Relaxed structures: Fe7Mo6

The amount of V in Fe7Mo6 was varied, by putting it in place of one Mo atom (15-fold site) in cells of 52 and 13 atoms. In each cell the atoms and the lattice relaxed.

Fe7Mo6 (R-3m), spin-polarized, relaxed in LDA:
{"group": "R-3m", "cell": {"a": 4.652, "c": 25.186}, "sites": [["Fe", "3a", 0, 0, 0], ["Fe", "18h", 0.0027, 0.5013, 0.4088], ["Mo", "6c", 0, 0, 0.1651], ["Mo", "6c", 0, 0, 0.3481], ["Mo", "6c", 0, 0, 0.4511]]}

V substituting for Mo (15-fold site) in Fe7Mo6 (R-3m), 16.7% V, spin-polarized, relaxed in LDA:
13
Lattice="2.3157 4.0108 0 -2.3157 4.0108 0 0 -2.6739 8.3613" pbc="T T T"
Mo 0 2.674 0.394
Fe -1.152 4.682 1.906
Fe 1.152 4.682 1.906
Fe 0 6.678 1.906
Mo 0 2.674 2.978
V 0 0 4.147
Mo 0 5.348 4.206
Mo 0 2.674 5.395
Fe 0 -1.319 6.452
Fe -1.142 0.659 6.452
Fe 1.142 0.659 6.452
Mo 0 2.674 7.994
Fe 0 5.348 8.339
